Crystal record: BaYB2O6 (R-3)

This crystal was built from BaScB2O6 (R-3) by replacing Sc by Y.

PBEsol: plane-wave DFT (our DFT code), gave the structure
SevenNet-0: machine-learned potential, relaxed for itself

Computing times, on virtual CPUs of a shared AMD EPYC server
Method | k-points | One run
PBEsol (our DFT code) | 7×7×7 | 12 s on 1 CPU
r2SCAN (our DFT code) | 7×7×7 | 21 s on 1 CPU
OFR2 (VASP) | 7×7×7 | not given
SevenNet-0 | n/a | under 1 s on 1 CPU
One run is the wall time to compute the 10-atom cell from scratch, at fixed geometry with those k-points, plus any analysis of its bands, orbitals and charges, which differs between methods.

The density of states is a broadened average over interpolated bands, and can be 20% or more from the value at the Fermi level itself.

The crystal is trigonal (R-3). Its primitive cell in extended XYZ format, in Å:
10
Lattice="2.6188 4.5359 0 -2.6188 4.5359 0 0 -3.0239 5.9382" pbc="T T T"
B 0 6.048 1.627
B 0 0 4.311
O -0.439 4.75 1.61
O 0.439 1.298 4.329
O 1.714 2.541 1.61
O -1.714 3.507 4.329
O -1.275 1.781 1.61
O 1.275 4.267 4.329
Y 0 3.024 2.969
Ba 0 0 0

Formation energy (eV/atom): PBEsol gives −2.769, SevenNet-0 gives −2.800
Volume per atom (Å³): PBEsol gives 14.11, SevenNet-0 gives 14.84
Bulk modulus (GPa): PBEsol gives 78, SevenNet-0 gives 64
Density of states at E_F (states/eV per atom): PBEsol gives 0.85
Shear modulus (GPa): PBEsol gives 27, SevenNet-0 gives 22
Debye temperature from elasticity (K): PBEsol gives 357, SevenNet-0 gives 329
Highest phonon at Γ (cm⁻¹): PBEsol gives 1234, SevenNet-0 gives 1074

It has no band gap in PBEsol. The hybrid HSE06 in the program VASP has no result, as it failed a test of convergence.

At 0 K, PBEsol finds no imaginary vibration at the zone centre, though SevenNet-0 finds a vibration that is very soft or unstable.